Relaxed structures: CoNi5Al

In CoNi5Al, every Al atom was replaced by Ti or Ir. Each began in the structure of CoNi5Al, and the atoms and the lattice relaxed within its symmetry.

CoNi5Al (I4mm), spin-polarized, relaxed in r2SCAN (VASP):
{"group": "I4mm", "cell": {"a": 2.534, "c": 23.791}, "sites": [["Al", "2a", 0, 0, 0.2868], ["Co", "2a", 0, 0, 0.1419], ["Ni", "2a", 0, 0, 0.4296], ["Ni", "2a", 0, 0, 0.5708], ["Ni", "2a", 0, 0, 0.7145], ["Ni", "2a", 0, 0, 0.8576], ["Ni", "2a", 0, 0, 0.9989]]}

CoNi5Ti (I4mm), spin-polarized, relaxed in PBEsol (VASP):
{"group": "I4mm", "cell": {"a": 2.504, "c": 24.561}, "sites": [["Co", "2a", 0, 0, 0.1386], ["Ni", "2a", 0, 0, 0.0009], ["Ni", "2a", 0, 0, 0.4329], ["Ni", "2a", 0, 0, 0.5705], ["Ni", "2a", 0, 0, 0.7075], ["Ni", "2a", 0, 0, 0.8634], ["Ti", "2a", 0, 0, 0.2862]]}

CoNi5Ir (I4mm), spin-polarized, relaxed in PBEsol (VASP):
{"group": "I4mm", "cell": {"a": 2.53, "c": 24.152}, "sites": [["Co", "2a", 0, 0, 0.1387], ["Ir", "2a", 0, 0, 0.2865], ["Ni", "2a", 0, 0, 0.0006], ["Ni", "2a", 0, 0, 0.4323], ["Ni", "2a", 0, 0, 0.5706], ["Ni", "2a", 0, 0, 0.7089], ["Ni", "2a", 0, 0, 0.8623]]}
